Relaxed structures: K2NaCl3

Films of K2NaCl3 with (11-20) faces were cut to different thicknesses. Each has the bulk's composition, and bare surfaces. Indices refer to the conventional cell of the ordered crystal (P-3m1). On the cubic axes of the simpler crystal in which Na and K aren't told apart, (11-20) is of the type {110}. The in-plane lattice was held at the bulk's, and all atoms relaxed.

The (11-20) surface of K2NaCl3 (P-3m1), 4.3 Å film, relaxed in PBE (Quantum ESPRESSO):
12
Lattice="10.7078 0 0 0 7.4974 0 0 0 15.1605" pbc="T T F"
Cl 1.616 1.503 6.516
Cl 9.092 5.994 6.516
K 7.218 1.201 6.55
Cl 5.354 3.749 6.579
K 3.489 6.296 6.55
Na 0 3.749 7.147
Na 0 0 8.013
Cl 5.354 0 8.581
Cl 9.092 2.246 8.644
K 3.489 2.548 8.61
K 7.218 4.95 8.61
Cl 1.616 5.252 8.644

The (11-20) surface of K2NaCl3 (P-3m1), 6.5 Å film, relaxed in PBE (Quantum ESPRESSO):
18
Lattice="10.7078 0 0 0 7.4974 0 0 0 17.321" pbc="T T F"
Cl 5.354 3.749 6.387
K 7.29 1.165 6.46
K 3.418 6.333 6.46
Cl 1.49 1.418 6.603
Cl 9.218 6.08 6.603
Na 0 3.749 6.918
Na 0 0 8.661
Cl 5.354 0 8.661
Cl 9.02 2.405 8.661
K 3.552 2.565 8.661
K 7.155 4.933 8.661
Cl 1.688 5.093 8.661
Na 0 3.749 10.403
Cl 1.49 1.418 10.718
Cl 9.218 6.08 10.718
K 7.29 1.165 10.861
Cl 5.354 3.749 10.934
K 3.418 6.333 10.861

The (11-20) surface of K2NaCl3 (P-3m1), 8.6 Å film, relaxed in PBE (Quantum ESPRESSO):
24
Lattice="10.7078 0 0 0 7.4974 0 0 0 19.4815" pbc="T T F"
Cl 5.354 3.749 6.335
K 7.338 1.195 6.445
K 3.37 6.302 6.445
Cl 1.477 1.424 6.578
Cl 9.23 6.073 6.578
Na 0 3.749 7.078
Na 0 0 8.475
Cl 5.354 0 8.495
K 3.553 2.573 8.531
K 7.154 4.925 8.531
Cl 9.041 2.386 8.714
Cl 1.667 5.112 8.714
Cl 1.667 1.363 10.767
Cl 9.041 6.134 10.767
K 7.154 1.176 10.95
Na 0 3.749 11.007
Cl 5.354 3.749 10.987
K 3.553 6.321 10.95
Na 0 0 12.404
Cl 9.23 2.324 12.903
Cl 1.477 5.173 12.903
K 3.37 2.553 13.036
K 7.338 4.944 13.036
Cl 5.354 0 13.146
